Relaxed structures: PtAuAg2

One point defect at a time was put into PtAuAg2: Ag vacancy (next to 6 Ag, 4 Au and 2 Pt); Ag vacancy (next to 6 Ag, 2 Au and 4 Pt). The perfect cell has 32 atoms. Its lattice was held, and the atoms relaxed.

A neutral Ag vacancy (next to 6 Ag, 4 Au and 2 Pt) in PtAuAg2 (Pmm2), 32-atom cell, relaxed in r2SCAN:
{"group": "Imm2", "cell": {"a": 8.168, "b": 11.341, "c": 11.538}, "sites": [["Ag", "2a", 0, 0, 0.2477], ["Ag", "2b", 0, 0.5, 0.2493], ["Ag", "2b", 0, 0.5, 0.7494], ["Ag", "4d", 0, 0.2436, 0.7497], ["Ag", "4d", 0, 0.2516, 0.2493], ["Ag", "8e", 0.2445, 0.1224, 0.6248], ["Ag", "8e", 0.2488, 0.3738, 0.6232], ["Au", "8e", 0.2459, 0.1226, 0.8758], ["Au", "8e", 0.2486, 0.3737, 0.8773], ["Pt", "2a", 0, 0, 0.4958], ["Pt", "2a", 0, 0, 0.9997], ["Pt", "2b", 0, 0.5, 0.0018], ["Pt", "2b", 0, 0.5, 0.4995], ["Pt", "4d", 0, 0.2493, 0.5004], ["Pt", "4d", 0, 0.2495, 0.0006]]}

A neutral Ag vacancy (next to 6 Ag, 4 Au and 2 Pt) in PtAuAg2 (Pmm2), 32-atom cell, relaxed in PBEsol:
{"group": "Imm2", "cell": {"a": 8.069, "b": 11.249, "c": 11.429}, "sites": [["Ag", "2a", 0, 0, 0.248], ["Ag", "2b", 0, 0.5, 0.2494], ["Ag", "2b", 0, 0.5, 0.7494], ["Ag", "4d", 0, 0.2442, 0.7496], ["Ag", "4d", 0, 0.2516, 0.2493], ["Ag", "8e", 0.2449, 0.1226, 0.625], ["Ag", "8e", 0.249, 0.3739, 0.6235], ["Au", "8e", 0.246, 0.1228, 0.8757], ["Au", "8e", 0.2488, 0.3738, 0.8771], ["Pt", "2a", 0, 0, 0.4968], ["Pt", "2a", 0, 0, 0.9994], ["Pt", "2b", 0, 0.5, 0.0017], ["Pt", "2b", 0, 0.5, 0.4992], ["Pt", "4d", 0, 0.2494, 0.5002], ["Pt", "4d", 0, 0.2495, 0.0004]]}

A neutral Ag vacancy (next to 6 Ag, 2 Au and 4 Pt) in PtAuAg2 (Pmm2), 32-atom cell, relaxed in r2SCAN:
{"group": "Imm2", "cell": {"a": 8.168, "b": 11.341, "c": 11.538}, "sites": [["Ag", "2a", 0, 0, 0.3753], ["Ag", "2b", 0, 0.5, 0.3731], ["Ag", "2b", 0, 0.5, 0.8728], ["Ag", "4d", 0, 0.2436, 0.872], ["Ag", "4d", 0, 0.2507, 0.3732], ["Ag", "8e", 0.2454, 0.1229, 0.9966], ["Ag", "8e", 0.249, 0.1253, 0.4993], ["Au", "2a", 0, 0, 0.1278], ["Au", "2a", 0, 0, 0.6415], ["Au", "2b", 0, 0.5, 0.126], ["Au", "2b", 0, 0.5, 0.6251], ["Au", "4d", 0, 0.2488, 0.1255], ["Au", "4d", 0, 0.2498, 0.6276], ["Pt", "8e", 0.2487, 0.3757, 0.2503], ["Pt", "8e", 0.2494, 0.3746, 0.7501]]}

A neutral Ag vacancy (next to 6 Ag, 2 Au and 4 Pt) in PtAuAg2 (Pmm2), 32-atom cell, relaxed in PBEsol:
{"group": "Imm2", "cell": {"a": 8.069, "b": 11.249, "c": 11.429}, "sites": [["Ag", "2a", 0, 0, 0.8754], ["Ag", "2b", 0, 0.5, 0.3731], ["Ag", "2b", 0, 0.5, 0.8734], ["Ag", "4d", 0, 0.2444, 0.3725], ["Ag", "4d", 0, 0.2508, 0.8735], ["Ag", "8e", 0.2455, 0.123, 0.4968], ["Ag", "8e", 0.2492, 0.1254, 0.9993], ["Au", "2a", 0, 0, 0.1389], ["Au", "2a", 0, 0, 0.6274], ["Au", "2b", 0, 0.5, 0.1251], ["Au", "2b", 0, 0.5, 0.626], ["Au", "4d", 0, 0.2491, 0.6257], ["Au", "4d", 0, 0.2497, 0.1274], ["Pt", "8e", 0.2494, 0.376, 0.7506], ["Pt", "8e", 0.2495, 0.3746, 0.2498]]}
